Triclinic C7H5I2NO2 from first principles

C7H5I2NO2 was built from C7H5Br2NO2 (P-1) by replacing Br by I.

How was it computed?
r2SCAN+D3(BJ): meta-GGA DFT (our DFT code), gave the structure
HSE06+D3(BJ): hybrid DFT (our DFT code), relaxed for itself

Computing times, on virtual CPUs of a shared AMD EPYC server
Method | k-points | One run
r2SCAN+D3(BJ) (our DFT code) | 5×3×2 | 2.3 min on 1 CPU
r2SCAN+D3(BJ) (VASP) | 5×3×2 | not given
r2SCAN (our DFT code) | 5×3×2 | 2.1 min on 4 CPUs
RS-DDH (VASP) | 3×2×1 | not given
HSE06+D3(BJ) (our DFT code) | 4×2×2 | 2.8 min on 2 CPUs
One run is the wall time to compute the 34-atom cell from scratch, at fixed geometry with those k-points, plus any analysis of its bands, orbitals and charges, which differs between methods. One run of RS-DDH (VASP) leaves out the run for its permittivity. Semilocal runs correct the energies, forces and stresses of HSE06+D3(BJ) (our DFT code) for a coarse k-mesh, and a single run's time leaves them out.

Spin-orbit coupling is left out of the properties listed below, though the crystal holds I. The formation energy's elemental references include diamond-cubic C and the I2 molecule. HSE06+D3(BJ) (our DFT code): In tests on layered crystals, this functional made a layer's own lattice about 1% too small, and put the layers about 3% too close. The HSE06+D3(BJ) k-mesh is coarse, which can put its gap about 0.05 eV off.

Where are the atoms?
Triclinic, P-1 (No. 2), with a = 4.418 Å, b = 9.106 Å, c = 11.947 Å, α = 75.1°, β = 81.1°, γ = 78.8°
H 2i (0.188, 0.137, 0.6205), 2i (0.806, 0.098, 0.4517), 2i (0.180, 0.536, 0.5409), 2i (0.161, 0.369, 0.0962), 2i (0.508, 0.601, 0.3083)
C 2i (0.206, 0.647, 0.5551), 2i (0.613, 0.354, 0.3536), 2i (0.577, 0.216, 0.3277), 2i (0.416, 0.224, 0.2340), 2i (0.286, 0.365, 0.1682), 2i (0.318, 0.500, 0.1962), 2i (0.479, 0.496, 0.2875)
N 2i (0.074, 0.774, 0.4951)
O 2i (0.100, 0.243, 0.5856), 2i (0.694, 0.078, 0.3913)
I 2i (0.370, 0.022, 0.1896), 2i (0.115, 0.710, 0.0955)

What does the calculation predict?
Band gap (eV): r2SCAN+D3(BJ) gives 2.81, HSE06+D3(BJ) gives 3.63
Formation energy (eV/atom): r2SCAN+D3(BJ) gives −0.156, HSE06+D3(BJ) gives −0.137
Volume per atom (Å³): r2SCAN+D3(BJ) gives 13.32, HSE06+D3(BJ) gives 13.25

In r2SCAN+D3(BJ) the gap is nearly direct; the valence edge is mainly C p and I p; the conduction edge is mainly C p and N p. The machine-learned potential MACE-MPA-0+D3(BJ) has no result, as it relaxes the parent to another structure.

What is known of its stability?
At 0 K, rVV10 in our DFT code finds no imaginary vibration at the zone centre.